Computed properties of Sc3Au2Ag (P4/mmm)

This crystal was built from Sc3Pd2Cu (P4/mmm) by replacing Cu by Ag, then replacing Pd by Au.

r2SCAN: meta-GGA DFT (VASP), gave the structure
HSE06: hybrid DFT (VASP), at the r2SCAN geometry
PBEsol: plane-wave DFT (VASP), relaxed for itself
MACE-MPA-0: machine-learned potential, relaxed for itself

Computing times, on virtual CPUs of a shared Intel Xeon server
Method | k-points | One run
r2SCAN (VASP) | 12×12×4 | not given
r2SCAN (GPAW) | 12×12×4 | 2.5 min on 8 CPUs
PBEsol (VASP) | 12×12×4 | not given
r2SCAN+rVV10 (VASP) | 12×12×4 | not given
mBEEF (VASP) | 12×12×4 | not given
HSE06 (VASP) | 10×10×4 | not given
MACE-MPA-0 | n/a | under 1 s on 1 CPU
One run is the wall time to compute the 6-atom cell from scratch, at fixed geometry with those k-points, plus any analysis of its bands, orbitals and charges, which differs between methods. HSE06 (VASP) takes its exact exchange from every second k-point along each axis.

r2SCAN: This metal's shear constants change too much with the k-mesh or smearing to give. HSE06 tends to make a metal's bands too wide and its moments too large, so a GGA is often nearer to measurement. The density of states is a broadened average over interpolated bands, and can be 20% or more from the value at the Fermi level itself.

The crystal is tetragonal (P4/mmm). Its primitive cell in fractional coordinates:
a, b, c = 3.405, 3.405, 10.148 Å; α, β, γ = 90°, 90°, 90°
Sc 0 0 0
Sc 0 0 0.3293
Sc 0 0 0.6707
Ag 0.5 0.5 0.5
Au 0.5 0.5 0.1669
Au 0.5 0.5 0.8331

Formation energy (eV/atom): r2SCAN gives −0.689, PBEsol gives −0.656, MACE-MPA-0 gives −0.637
Volume per atom (Å³): r2SCAN gives 19.61, PBEsol gives 19.06, MACE-MPA-0 gives 20.03
Bulk modulus (GPa): r2SCAN gives 106, PBEsol gives 108, MACE-MPA-0 gives 79
Density of states at E_F (states/eV per atom): r2SCAN gives 0.65, HSE06 gives 0.48, PBEsol gives 0.78
Shear modulus (GPa): PBEsol gives 41, MACE-MPA-0 gives 37
Debye temperature from elasticity (K): PBEsol gives 265, MACE-MPA-0 gives 253
Highest phonon at Γ (cm⁻¹): PBEsol gives 231, MACE-MPA-0 gives 179

It has no band gap in r2SCAN. It has none in HSE06 either.

At 0 K, PBEsol finds no imaginary vibration at the zone centre.